In2AlN2P (Pm)

The starting structure is that of InN (F-43m), with 1/3 of the In replaced by Al and 1/3 of the N replaced by P in one ordered arrangement.

The geometry is from PBEsol (our DFT code, 420 eV cutoff) under symmetry constraints. Values from the machine-learned potential PET-OMat-S follow a separate relaxation.

Computing times, on virtual CPUs of a shared Intel Xeon (Granite Rapids) server
Method | k-points | One run
PBEsol (our DFT code) | 5×9×4 | 3.1 min on 1 CPU
r2SCAN (VASP) | 5×9×4 | not given
PET-OMat-S | n/a | under 1 s on 1 CPU
One run is the wall time to compute the 12-atom cell from scratch, at fixed geometry with those k-points, plus any analysis of its bands, orbitals and charges, which differs between methods.

The density of states is a broadened average over interpolated bands, and can be 20% or more from the value at the Fermi level itself. The formation energy's elemental references include orthorhombic P.

The crystal is monoclinic (Pm). Its primitive cell in POSCAR format:
In2AlN2P
1.0
6.2219 0 0.1584
0 3.5476 0
0.2229 0 8.893
N Al P In
4 2 2 4
Direct
0.9722 0 0.2736
0.641 0 0.9066
0.8523 0.5 0.5665
0.1697 0.5 0.9459
0.491 0.5 0.9603
0.8739 0.5 0.3525
0.3355 0 0.5811
0.5528 0.5 0.2167
0.9686 0 0.0231
0.3107 0 0.3084
0.7003 0 0.6605
0.132 0.5 0.7047

At 0 K, PET-OMat-S finds no imaginary vibration in a supercell of 48 atoms.

Property | Method and value
Formation energy (eV/atom) | PBEsol gives −0.202, PET-OMat-S gives −0.191
Volume per atom (Å³) | PBEsol gives 16.35, PET-OMat-S gives 16.92
Bulk modulus (GPa) | PET-OMat-S gives 98
Density of states within 0.4 eV of E_F (states/eV per atom) | PBEsol gives 0.06

It has no band gap in PBEsol.